Relaxed structures: Y3Ni6Al2

In Y3Ni6Al2, one Y atom in 12 was replaced by Zr, La or Hf. All runs used one cell of 44 atoms, in which the atoms and the lattice relaxed.

Y3Ni6Al2 (Im-3m), relaxed in r2SCAN:
{"group": "Im-3m", "cell": {"a": 8.882}, "sites": [["Al", "8c", 0.25, 0.25, 0.25], ["Ni", "24h", 0, 0.3333, 0.3333], ["Y", "12e", 0, 0, 0.2941]]}

Y3Ni6Al2 (Im-3m), relaxed in PBEsol:
{"group": "Im-3m", "cell": {"a": 8.811}, "sites": [["Al", "8c", 0.25, 0.25, 0.25], ["Ni", "24h", 0, 0.3357, 0.3357], ["Y", "12e", 0, 0, 0.292]]}

Y3Ni6Al2 (Im-3m), relaxed in HSE06:
{"group": "Im-3m", "cell": {"a": 8.903}, "sites": [["Al", "8c", 0.25, 0.25, 0.25], ["Ni", "24h", 0, 0.3302, 0.3302], ["Y", "12e", 0, 0, 0.299]]}

Zr substituting for Y in Y3Ni6Al2 (Im-3m), 1 in 12, relaxed in r2SCAN:
{"group": "P4mm", "cell": {"a": 8.829, "c": 8.901}, "sites": [["Al", "4d", 0.2468, 0.2468, 0.2491], ["Al", "4d", 0.25, 0.25, 0.7496], ["Ni", "4d", 0.1609, 0.1609, 0.4983], ["Ni", "4d", 0.3333, 0.3333, 0.0001], ["Ni", "4e", 0, 0.3299, 0.332], ["Ni", "4e", 0, 0.3334, 0.6668], ["Ni", "4f", 0.1649, 0.5, 0.8333], ["Ni", "4f", 0.1658, 0.5, 0.1671], ["Y", "1a", 0, 0, 0.7088], ["Y", "1b", 0.5, 0.5, 0.2063], ["Y", "1b", 0.5, 0.5, 0.793], ["Y", "4e", 0, 0.2907, 0.0021], ["Y", "4f", 0.2064, 0.5, 0.4991], ["Zr", "1a", 0, 0, 0.3018]]}

Zr substituting for Y in Y3Ni6Al2 (Im-3m), 1 in 12, relaxed in PBEsol:
{"group": "P4mm", "cell": {"a": 8.764, "c": 8.826}, "sites": [["Al", "4d", 0.2468, 0.2468, 0.249], ["Al", "4d", 0.25, 0.25, 0.7497], ["Ni", "4d", 0.1592, 0.1592, 0.4984], ["Ni", "4d", 0.3357, 0.3357, 0.0001], ["Ni", "4e", 0, 0.3328, 0.3345], ["Ni", "4e", 0, 0.3357, 0.6643], ["Ni", "4f", 0.1626, 0.5, 0.8358], ["Ni", "4f", 0.1636, 0.5, 0.1645], ["Y", "1a", 0, 0, 0.7109], ["Y", "1b", 0.5, 0.5, 0.2084], ["Y", "1b", 0.5, 0.5, 0.7912], ["Y", "4e", 0, 0.2887, 0.0021], ["Y", "4f", 0.2084, 0.5, 0.499], ["Zr", "1a", 0, 0, 0.2996]]}

Zr substituting for Y in Y3Ni6Al2 (Im-3m), 1 in 12, relaxed in HSE06:
{"group": "P4mm", "cell": {"a": 8.844, "c": 8.931}, "sites": [["Al", "4d", 0.2465, 0.2465, 0.249], ["Al", "4d", 0.2499, 0.2499, 0.7496], ["Ni", "4d", 0.1634, 0.1634, 0.4984], ["Ni", "4d", 0.3303, 0.3303, 0], ["Ni", "4e", 0, 0.3264, 0.3291], ["Ni", "4e", 0, 0.3304, 0.6697], ["Ni", "4f", 0.1679, 0.5, 0.8301], ["Ni", "4f", 0.1687, 0.5, 0.1705], ["Y", "1a", 0, 0, 0.7044], ["Y", "1b", 0.5, 0.5, 0.2012], ["Y", "1b", 0.5, 0.5, 0.7975], ["Y", "4e", 0, 0.2959, 0.002], ["Y", "4f", 0.202, 0.5, 0.499], ["Zr", "1a", 0, 0, 0.3075]]}

La substituting for Y in Y3Ni6Al2 (Im-3m), 1 in 12, relaxed in r2SCAN:
{"group": "P4mm", "cell": {"a": 8.914, "c": 8.884}, "sites": [["Al", "4d", 0.2503, 0.2503, 0.7503], ["Al", "4d", 0.2536, 0.2536, 0.2508], ["La", "1a", 0, 0, 0.2887], ["Ni", "4d", 0.1681, 0.1681, 0.5005], ["Ni", "4d", 0.3329, 0.3329, 0.9997], ["Ni", "4e", 0, 0.332, 0.6668], ["Ni", "4e", 0, 0.3364, 0.3337], ["Ni", "4f", 0.1668, 0.5, 0.8327], ["Ni", "4f", 0.1672, 0.5, 0.167], ["Y", "1a", 0, 0, 0.7078], ["Y", "1b", 0.5, 0.5, 0.205], ["Y", "1b", 0.5, 0.5, 0.7949], ["Y", "4e", 0, 0.2961, 0.9986], ["Y", "4f", 0.2058, 0.5, 0.5008]]}

La substituting for Y in Y3Ni6Al2 (Im-3m), 1 in 12, relaxed in PBEsol:
{"group": "P4mm", "cell": {"a": 8.84, "c": 8.812}, "sites": [["Al", "4d", 0.2502, 0.2502, 0.7502], ["Al", "4d", 0.2533, 0.2533, 0.2508], ["La", "1a", 0, 0, 0.2863], ["Ni", "4d", 0.1651, 0.1651, 0.5002], ["Ni", "4d", 0.3355, 0.3355, 0.9997], ["Ni", "4e", 0, 0.3347, 0.6645], ["Ni", "4e", 0, 0.3386, 0.3363], ["Ni", "4f", 0.1644, 0.5, 0.8352], ["Ni", "4f", 0.1647, 0.5, 0.1645], ["Y", "1a", 0, 0, 0.7091], ["Y", "1b", 0.5, 0.5, 0.2071], ["Y", "1b", 0.5, 0.5, 0.7932], ["Y", "4e", 0, 0.2939, 0.9989], ["Y", "4f", 0.2079, 0.5, 0.5007]]}

La substituting for Y in Y3Ni6Al2 (Im-3m), 1 in 12, relaxed in HSE06:
{"group": "P4mm", "cell": {"a": 8.933, "c": 8.91}, "sites": [["Al", "4d", 0.2506, 0.2506, 0.7503], ["Al", "4d", 0.2536, 0.2536, 0.2507], ["La", "1a", 0, 0, 0.2947], ["Ni", "4d", 0.1712, 0.1712, 0.5009], ["Ni", "4d", 0.33, 0.33, 0.9997], ["Ni", "4e", 0, 0.3288, 0.6699], ["Ni", "4e", 0, 0.3336, 0.3305], ["Ni", "4f", 0.1697, 0.5, 0.8297], ["Ni", "4f", 0.1701, 0.5, 0.1698], ["Y", "1a", 0, 0, 0.7037], ["Y", "1b", 0.5, 0.5, 0.2], ["Y", "1b", 0.5, 0.5, 0.7994], ["Y", "4e", 0, 0.3007, 0.9983], ["Y", "4f", 0.2009, 0.5, 0.5007]]}

Hf substituting for Y in Y3Ni6Al2 (Im-3m), 1 in 12, relaxed in r2SCAN:
{"group": "P4mm", "cell": {"a": 8.825, "c": 8.898}, "sites": [["Al", "4d", 0.247, 0.247, 0.2492], ["Al", "4d", 0.25, 0.25, 0.7494], ["Hf", "1a", 0, 0, 0.3038], ["Ni", "4d", 0.1602, 0.1602, 0.498], ["Ni", "4d", 0.3331, 0.3331, 0.0003], ["Ni", "4e", 0, 0.3274, 0.3315], ["Ni", "4e", 0, 0.3337, 0.667], ["Ni", "4f", 0.165, 0.5, 0.1672], ["Ni", "4f", 0.165, 0.5, 0.8336], ["Y", "1a", 0, 0, 0.7086], ["Y", "1b", 0.5, 0.5, 0.2063], ["Y", "1b", 0.5, 0.5, 0.793], ["Y", "4e", 0, 0.2902, 0.0022], ["Y", "4f", 0.2061, 0.5, 0.4988]]}

Hf substituting for Y in Y3Ni6Al2 (Im-3m), 1 in 12, relaxed in PBEsol:
{"group": "P4mm", "cell": {"a": 8.761, "c": 8.823}, "sites": [["Al", "4d", 0.247, 0.247, 0.2491], ["Al", "4d", 0.2501, 0.2501, 0.7495], ["Hf", "1a", 0, 0, 0.3015], ["Ni", "4d", 0.1586, 0.1586, 0.4982], ["Ni", "4d", 0.3355, 0.3355, 0.0002], ["Ni", "4e", 0, 0.3307, 0.3339], ["Ni", "4e", 0, 0.3359, 0.6645], ["Ni", "4f", 0.1627, 0.5, 0.8361], ["Ni", "4f", 0.163, 0.5, 0.1646], ["Y", "1a", 0, 0, 0.7109], ["Y", "1b", 0.5, 0.5, 0.2084], ["Y", "1b", 0.5, 0.5, 0.791], ["Y", "4e", 0, 0.2883, 0.0021], ["Y", "4f", 0.2081, 0.5, 0.4988]]}

Hf substituting for Y in Y3Ni6Al2 (Im-3m), 1 in 12, relaxed in HSE06:
{"group": "P4mm", "cell": {"a": 8.843, "c": 8.927}, "sites": [["Al", "4d", 0.2472, 0.2472, 0.2493], ["Al", "4d", 0.2501, 0.2501, 0.7492], ["Hf", "1a", 0, 0, 0.3089], ["Ni", "4d", 0.1629, 0.1629, 0.4981], ["Ni", "4d", 0.33, 0.33, 0.0002], ["Ni", "4e", 0, 0.3238, 0.3285], ["Ni", "4e", 0, 0.3307, 0.6699], ["Ni", "4f", 0.1677, 0.5, 0.1704], ["Ni", "4f", 0.1682, 0.5, 0.8304], ["Y", "1a", 0, 0, 0.7041], ["Y", "1b", 0.5, 0.5, 0.2014], ["Y", "1b", 0.5, 0.5, 0.7978], ["Y", "4e", 0, 0.2956, 0.0021], ["Y", "4f", 0.2017, 0.5, 0.4989]]}
